Relaxed structures: PtAl

In PtAl, every Al atom was replaced by Ti or Ga. Each began in the structure of PtAl, and the atoms and the lattice relaxed within its symmetry.

PtGa (P213), relaxed in r2SCAN (VASP):
{"group": "P2_13", "cell": {"a": 4.922}, "sites": [["Ga", "4a", 0.1571, 0.3429, 0.6571], ["Pt", "4a", 0.149, 0.149, 0.149]]}

PtGa (P213), relaxed in LAK (VASP):
{"group": "P2_13", "cell": {"a": 4.976}, "sites": [["Ga", "4a", 0.1572, 0.3428, 0.6572], ["Pt", "4a", 0.1543, 0.1543, 0.1543]]}

PtGa (P213), held on the lattice of PtAl, relaxed in r2SCAN (VASP):
{"group": "P2_13", "cell": {"a": 4.878}, "sites": [["Ga", "4a", 0.1567, 0.3433, 0.6567], ["Pt", "4a", 0.1501, 0.1501, 0.1501]]}
